Relaxed structures: Zr4C2SbS

One point defect at a time was put into Zr4C2SbS: S vacancy; Zr vacancy (site 2 of 2). The perfect cell has 32 atoms. Its lattice was held, and the atoms relaxed.

Zr4C2SbS (P-6m2), relaxed in r2SCAN+SOC:
{"group": "P-6m2", "cell": {"a": 3.439, "c": 13.104}, "sites": [["C", "2i", "2/3", "1/3", 0.2677], ["S", "1d", "1/3", "2/3", 0.5], ["Sb", "1a", 0, 0, 0], ["Zr", "2g", 0, 0, 0.3607], ["Zr", "2h", "1/3", "2/3", 0.1739]]}

A neutral S vacancy in Zr4C2SbS (P-6m2), 32-atom cell, relaxed in r2SCAN:
{"group": "P-6m2", "cell": {"a": 6.876, "c": 13.11}, "sites": [["C", "2i", "2/3", "1/3", 0.2701], ["C", "6n", 0.1671, 0.3342, 0.2694], ["S", "3k", 0.5001, 0.0002, 0.5], ["Sb", "1c", "1/3", "2/3", 0], ["Sb", "3j", 0.3316, 0.1658, 0], ["Zr", "2g", 0, 0, 0.1766], ["Zr", "2h", "1/3", "2/3", 0.3608], ["Zr", "6n", 0.3357, 0.1678, 0.3615], ["Zr", "6n", 0.5, 0.0001, 0.1743]]}

A neutral S vacancy in Zr4C2SbS (P-6m2), 32-atom cell, relaxed in PBEsol:
{"group": "P-6m2", "cell": {"a": 6.775, "c": 13.083}, "sites": [["C", "2h", "1/3", "2/3", 0.2706], ["C", "6n", 0.3328, 0.1664, 0.2698], ["S", "3k", 0.1668, 0.3336, 0.5], ["Sb", "1a", 0, 0, 0], ["Sb", "3j", 0.5007, 0.0014, 0], ["Zr", "2g", 0, 0, 0.3627], ["Zr", "2i", "2/3", "1/3", 0.1771], ["Zr", "6n", 0.0023, 0.5012, 0.3632], ["Zr", "6n", 0.1668, 0.3335, 0.1751]]}

A neutral S vacancy in Zr4C2SbS (P-6m2), 32-atom cell, relaxed in r2SCAN+SOC:
{"group": "P-6m2", "cell": {"a": 6.877, "c": 13.104}, "sites": [["C", "2i", "2/3", "1/3", 0.27], ["C", "6n", 0.1671, 0.3342, 0.2693], ["S", "3k", 0.5001, 0.0002, 0.5], ["Sb", "1c", "1/3", "2/3", 0], ["Sb", "3j", 0.3316, 0.1658, 0], ["Zr", "2g", 0, 0, 0.1765], ["Zr", "2h", "1/3", "2/3", 0.3607], ["Zr", "6n", 0.3357, 0.1678, 0.3614], ["Zr", "6n", 0.5, 0.0001, 0.1742]]}

A neutral Zr vacancy (site 2 of 2) in Zr4C2SbS (P-6m2), 32-atom cell, relaxed in r2SCAN:
{"group": "P3m1", "cell": {"a": 6.876, "c": 13.11}, "sites": [["C", "1c", "2/3", "1/3", 0.2641], ["C", "1c", "2/3", "1/3", 0.7306], ["C", "3d", 0.1673, 0.3347, 0.7316], ["C", "3d", 0.176, 0.352, 0.2738], ["S", "1a", 0, 0, 0.4981], ["S", "3d", 0.502, 0.004, 0.5004], ["Sb", "1b", "1/3", "2/3", 0.0021], ["Sb", "3d", 0.3235, 0.1618, 0.0011], ["Zr", "1a", 0, 0, 0.8244], ["Zr", "1b", "1/3", "2/3", 0.3658], ["Zr", "1b", "1/3", "2/3", 0.6383], ["Zr", "3d", 0.0048, 0.5024, 0.1756], ["Zr", "3d", 0.3241, 0.1621, 0.356], ["Zr", "3d", 0.3323, 0.1661, 0.6378], ["Zr", "3d", 0.5011, 0.0021, 0.8242]]}

A neutral Zr vacancy (site 2 of 2) in Zr4C2SbS (P-6m2), 32-atom cell, relaxed in PBEsol:
{"group": "P3m1", "cell": {"a": 6.775, "c": 13.083}, "sites": [["C", "1c", "2/3", "1/3", 0.2649], ["C", "1c", "2/3", "1/3", 0.7302], ["C", "3d", 0.1672, 0.3343, 0.7314], ["C", "3d", 0.175, 0.3499, 0.2731], ["S", "1a", 0, 0, 0.4983], ["S", "3d", 0.5018, 0.0036, 0.5001], ["Sb", "1b", "1/3", "2/3", 0.0017], ["Sb", "3d", 0.3238, 0.1619, 0.0017], ["Zr", "1a", 0, 0, 0.8239], ["Zr", "1b", "1/3", "2/3", 0.3667], ["Zr", "1b", "1/3", "2/3", 0.6367], ["Zr", "3d", 0.0047, 0.5024, 0.1768], ["Zr", "3d", 0.3252, 0.1626, 0.3579], ["Zr", "3d", 0.3323, 0.1661, 0.6364], ["Zr", "3d", 0.5009, 0.0018, 0.8234]]}

A neutral Zr vacancy (site 2 of 2) in Zr4C2SbS (P-6m2), 32-atom cell, relaxed in r2SCAN+SOC:
{"group": "P3m1", "cell": {"a": 6.877, "c": 13.104}, "sites": [["C", "1c", "2/3", "1/3", 0.2641], ["C", "1c", "2/3", "1/3", 0.7306], ["C", "3d", 0.1673, 0.3347, 0.7317], ["C", "3d", 0.176, 0.352, 0.2737], ["S", "1a", 0, 0, 0.4981], ["S", "3d", 0.502, 0.0039, 0.5004], ["Sb", "1b", "1/3", "2/3", 0.0021], ["Sb", "3d", 0.3236, 0.1618, 0.0011], ["Zr", "1a", 0, 0, 0.8245], ["Zr", "1b", "1/3", "2/3", 0.3657], ["Zr", "1b", "1/3", "2/3", 0.6383], ["Zr", "3d", 0.0048, 0.5024, 0.1755], ["Zr", "3d", 0.3241, 0.162, 0.356], ["Zr", "3d", 0.3323, 0.1662, 0.6378], ["Zr", "3d", 0.501, 0.0021, 0.8243]]}
